Relaxed structures: Ti2Ga

Hydrostatic pressure was applied to Ti2Ga. The atoms and the lattice relaxed at each pressure.

Ti2Ga (P63/mmc), relaxed in LDA (our DFT code):
{"group": "P6_3/mmc", "cell": {"a": 4.43, "c": 5.309}, "sites": [["Ga", "2c", "1/3", "2/3", 0.25], ["Ti", "2a", 0, 0, 0], ["Ti", "2d", "1/3", "2/3", 0.75]]}

Ti2Ga (P63/mmc), relaxed in PBE (SIESTA):
{"group": "P6_3/mmc", "cell": {"a": 4.542, "c": 5.486}, "sites": [["Ga", "2c", "1/3", "2/3", 0.25], ["Ti", "2a", 0, 0, 0], ["Ti", "2d", "1/3", "2/3", 0.75]]}

Ti2Ga (P63/mmc), at 2.5 GPa, relaxed in LDA (our DFT code):
{"group": "P6_3/mmc", "cell": {"a": 4.407, "c": 5.274}, "sites": [["Ga", "2c", "1/3", "2/3", 0.25], ["Ti", "2a", 0, 0, 0], ["Ti", "2d", "1/3", "2/3", 0.75]]}

Ti2Ga (P63/mmc), at 2.5 GPa, relaxed in PBEsol (GPAW):
{"group": "P6_3/mmc", "cell": {"a": 4.458, "c": 5.351}, "sites": [["Ga", "2c", "1/3", "2/3", 0.25], ["Ti", "2a", 0, 0, 0], ["Ti", "2d", "1/3", "2/3", 0.75]]}

Ti2Ga (P63/mmc), at 5 GPa, relaxed in LDA (our DFT code):
{"group": "P6_3/mmc", "cell": {"a": 4.385, "c": 5.242}, "sites": [["Ga", "2c", "1/3", "2/3", 0.25], ["Ti", "2a", 0, 0, 0], ["Ti", "2d", "1/3", "2/3", 0.75]]}

Ti2Ga (P63/mmc), at 5 GPa, relaxed in PBEsol (GPAW):
{"group": "P6_3/mmc", "cell": {"a": 4.434, "c": 5.316}, "sites": [["Ga", "2c", "1/3", "2/3", 0.25], ["Ti", "2a", 0, 0, 0], ["Ti", "2d", "1/3", "2/3", 0.75]]}

Ti2Ga (P63/mmc), at 7.5 GPa, relaxed in LDA (our DFT code):
{"group": "P6_3/mmc", "cell": {"a": 4.365, "c": 5.212}, "sites": [["Ga", "2c", "1/3", "2/3", 0.25], ["Ti", "2a", 0, 0, 0], ["Ti", "2d", "1/3", "2/3", 0.75]]}

Ti2Ga (P63/mmc), at 7.5 GPa, relaxed in PBEsol (GPAW):
{"group": "P6_3/mmc", "cell": {"a": 4.412, "c": 5.283}, "sites": [["Ga", "2c", "1/3", "2/3", 0.25], ["Ti", "2a", 0, 0, 0], ["Ti", "2d", "1/3", "2/3", 0.75]]}

Ti2Ga (P63/mmc), at 7.5 GPa, relaxed in r2SCAN (our DFT code):
{"group": "P6_3/mmc", "cell": {"a": 4.43, "c": 5.345}, "sites": [["Ga", "2c", "1/3", "2/3", 0.25], ["Ti", "2a", 0, 0, 0], ["Ti", "2d", "1/3", "2/3", 0.75]]}

Ti2Ga (P63/mmc), at 7.5 GPa, relaxed in PBE (SIESTA):
{"group": "P6_3/mmc", "cell": {"a": 4.466, "c": 5.369}, "sites": [["Ga", "2c", "1/3", "2/3", 0.25], ["Ti", "2a", 0, 0, 0], ["Ti", "2d", "1/3", "2/3", 0.75]]}
